Relaxed structures: InGa3Al2N6

Films of InGa3Al2N6 with (100) faces were cut to different thicknesses. Each has the bulk's composition, and bare surfaces. Indices refer to the conventional cell of the ordered crystal (C2). On the tetragonal axes of the simpler crystal in which Al and In aren't told apart, (100) is of the type {112}. The in-plane lattice was held at the bulk's, and all atoms relaxed.

The (100) surface of InGa3Al2N6 (C2), 4.8 Å film, relaxed in HSE06:
12
Lattice="4.5377 0 0 0 6.409 0 0 0 16.4433" pbc="T T F"
N 0.642 4.795 6.491
N 0.427 1.661 6.612
Ga 1.331 0.06 6.76
Al 1.371 3.187 6.787
Ga 3.81 1.619 8.222
N 2.619 3.122 8.182
In 3.829 4.824 8.222
N 2.619 0.117 8.261
Al 1.371 0.052 9.657
Ga 1.331 3.178 9.683
N 0.427 1.577 9.831
N 0.642 4.853 9.953

The (100) surface of InGa3Al2N6 (C2), 4.8 Å film, relaxed in PBEsol:
12
Lattice="4.5413 0 0 0 6.412 0 0 0 16.4433" pbc="T T F"
N 0.632 4.8 6.465
N 0.417 1.662 6.597
Ga 1.329 0.061 6.762
Al 1.378 3.19 6.781
Ga 3.824 1.62 8.222
N 2.628 3.122 8.182
In 3.844 4.826 8.222
N 2.628 0.118 8.261
Al 1.378 0.051 9.663
Ga 1.329 3.18 9.682
N 0.417 1.578 9.847
N 0.632 4.852 9.978

The (100) surface of InGa3Al2N6 (C2), 4.8 Å film, relaxed in r2SCAN:
12
Lattice="4.5424 0 0 0 6.4102 0 0 0 16.4433" pbc="T T F"
N 0.644 4.796 6.48
N 0.423 1.661 6.608
Ga 1.332 0.061 6.759
Al 1.377 3.186 6.776
Ga 3.815 1.62 8.222
N 2.62 3.119 8.176
In 3.836 4.825 8.222
N 2.62 0.121 8.267
Al 1.377 0.054 9.667
Ga 1.331 3.179 9.684
N 0.423 1.578 9.835
N 0.644 4.854 9.963

The (100) surface of InGa3Al2N6 (C2), 9.6 Å film, relaxed in HSE06:
24
Lattice="4.5377 0 0 0 6.409 0 0 0 21.248" pbc="T T F"
N 0.648 4.8 6.479
N 0.388 1.66 6.65
Ga 1.315 0.071 6.814
Al 1.334 3.181 6.823
In 3.801 4.829 8.119
Ga 3.784 1.619 8.223
N 2.585 3.124 8.181
N 2.578 0.117 8.272
Al 1.535 0.052 9.868
N 0.394 1.583 9.869
Ga 1.539 3.196 9.86
N 0.519 4.866 9.904
N 2.788 3.197 11.344
N 2.663 0.071 11.379
Al 3.804 1.602 11.38
Ga 3.808 4.867 11.388
Ga 1.515 0.035 13.025
N 0.309 1.537 12.976
In 1.532 3.233 13.129
N 0.316 4.939 13.067
Ga 3.583 1.582 14.434
Al 3.603 4.882 14.425
N 2.657 6.403 14.598
N 2.917 3.263 14.769

The (100) surface of InGa3Al2N6 (C2), 9.6 Å film, relaxed in PBEsol:
24
Lattice="4.5413 0 0 0 6.412 0 0 0 21.248" pbc="T T F"
N 0.638 4.806 6.453
N 0.373 1.661 6.633
Ga 1.31 0.073 6.813
Al 1.336 3.184 6.816
In 3.81 4.833 8.114
Ga 3.794 1.621 8.222
N 2.59 3.124 8.181
N 2.583 0.12 8.268
Al 1.54 0.052 9.866
N 0.399 1.585 9.867
Ga 1.542 3.198 9.859
N 0.522 4.867 9.905
N 2.793 3.2 11.343
N 2.67 0.069 11.381
Al 3.811 1.603 11.382
Ga 3.812 4.868 11.389
Ga 1.523 0.034 13.026
N 0.312 1.534 12.98
In 1.539 3.234 13.134
N 0.32 4.943 13.067
Ga 3.58 1.582 14.435
Al 3.606 4.883 14.432
N 2.644 6.406 14.615
N 2.909 3.26 14.795

The (100) surface of InGa3Al2N6 (C2), 9.6 Å film, relaxed in r2SCAN:
24
Lattice="4.5424 0 0 0 6.4102 0 0 0 21.248" pbc="T T F"
N 0.653 4.8 6.466
N 0.382 1.658 6.646
Ga 1.315 0.071 6.81
Al 1.339 3.178 6.813
In 3.806 4.83 8.112
Ga 3.789 1.618 8.223
N 2.585 3.119 8.178
N 2.577 0.12 8.273
Al 1.537 0.052 9.868
N 0.395 1.582 9.87
Ga 1.54 3.197 9.86
N 0.522 4.867 9.906
N 2.793 3.197 11.342
N 2.667 0.072 11.378
Al 3.808 1.602 11.38
Ga 3.811 4.868 11.388
Ga 1.518 0.036 13.025
N 0.306 1.534 12.975
In 1.535 3.235 13.136
N 0.314 4.945 13.07
Ga 3.586 1.583 14.438
Al 3.61 4.887 14.435
N 2.653 6.406 14.603
N 2.924 3.265 14.782

The (100) surface of InGa3Al2N6 (C2), 14.4 Å film, relaxed in HSE06:
36
Lattice="4.5377 0 0 0 6.409 0 0 0 26.0527" pbc="T T F"
N 0.638 4.8 6.483
N 0.379 1.657 6.653
Ga 1.307 0.069 6.821
Al 1.324 3.18 6.817
In 3.793 4.828 8.127
Ga 3.776 1.617 8.227
N 2.578 3.122 8.172
N 2.57 0.116 8.283
Ga 1.528 3.195 9.842
Al 1.525 0.051 9.876
N 0.384 1.58 9.874
N 0.51 4.866 9.91
N 2.797 3.198 11.312
N 2.647 0.071 11.399
Al 3.797 1.595 11.395
Ga 3.806 4.876 11.412
Ga 1.513 0.034 13.026
N 0.283 1.54 12.977
In 1.538 3.239 13.026
N 0.283 4.938 13.075
Ga 3.806 1.602 14.641
N 2.797 3.28 14.741
Al 3.797 4.883 14.657
N 2.646 6.407 14.654
N 0.51 1.611 16.142
Al 1.525 0.018 16.176
Ga 1.528 3.283 16.21
N 0.384 4.898 16.179
Ga 3.776 4.861 17.826
N 2.57 6.362 17.77
In 3.793 1.649 17.926
N 2.578 3.355 17.881
Al 1.324 3.298 19.236
Ga 1.307 6.408 19.231
N 0.379 4.821 19.4
N 0.638 1.677 19.57

The (100) surface of InGa3Al2N6 (C2), 14.4 Å film, relaxed in PBEsol:
36
Lattice="4.5413 0 0 0 6.412 0 0 0 26.0527" pbc="T T F"
N 0.627 4.808 6.453
N 0.364 1.658 6.633
Ga 1.302 0.072 6.818
Al 1.324 3.183 6.808
In 3.801 4.832 8.119
Ga 3.785 1.619 8.223
N 2.582 3.123 8.168
N 2.573 0.12 8.276
Ga 1.529 3.198 9.839
Al 1.529 0.051 9.872
N 0.387 1.583 9.87
N 0.512 4.868 9.908
N 2.802 3.202 11.307
N 2.651 0.071 11.399
Al 3.803 1.597 11.395
Ga 3.81 4.879 11.409
Ga 1.52 0.034 13.026
N 0.285 1.538 12.98
In 1.542 3.24 13.026
N 0.285 4.943 13.073
Ga 3.81 1.602 14.644
N 2.802 3.279 14.745
Al 3.803 4.884 14.658
N 2.651 6.41 14.654
N 0.512 1.613 16.145
Al 1.529 0.018 16.181
Ga 1.529 3.283 16.214
N 0.387 4.898 16.183
Ga 3.785 4.861 17.83
N 2.573 6.361 17.777
In 3.801 1.648 17.934
N 2.582 3.358 17.884
Al 1.324 3.297 19.245
Ga 1.302 6.409 19.235
N 0.364 4.822 19.419
N 0.627 1.673 19.6

The (100) surface of InGa3Al2N6 (C2), 14.4 Å film, relaxed in r2SCAN:
36
Lattice="4.5424 0 0 0 6.4102 0 0 0 26.0527" pbc="T T F"
N 0.643 4.8 6.467
N 0.373 1.655 6.646
Ga 1.308 0.069 6.816
Al 1.328 3.176 6.805
In 3.799 4.828 8.118
Ga 3.781 1.615 8.225
N 2.577 3.117 8.166
N 2.569 0.118 8.282
Ga 1.529 3.195 9.839
Al 1.527 0.05 9.875
N 0.385 1.578 9.874
N 0.513 4.867 9.91
N 2.803 3.197 11.306
N 2.649 0.072 11.397
Al 3.801 1.594 11.394
Ga 3.81 4.877 11.41
Ga 1.516 0.034 13.026
N 0.28 1.536 12.977
In 1.541 3.239 13.026
N 0.28 4.942 13.076
Ga 3.81 1.602 14.643
N 2.803 3.282 14.747
Al 3.801 4.884 14.659
N 2.649 6.407 14.656
N 0.513 1.612 16.142
Al 1.527 0.019 16.178
Ga 1.529 3.284 16.213
N 0.385 4.901 16.179
Ga 3.781 4.863 17.828
N 2.569 6.361 17.77
In 3.799 1.65 17.935
N 2.577 3.362 17.886
Ga 1.308 0 19.237
Al 1.328 3.302 19.247
N 0.373 4.824 19.406
N 0.643 1.679 19.586
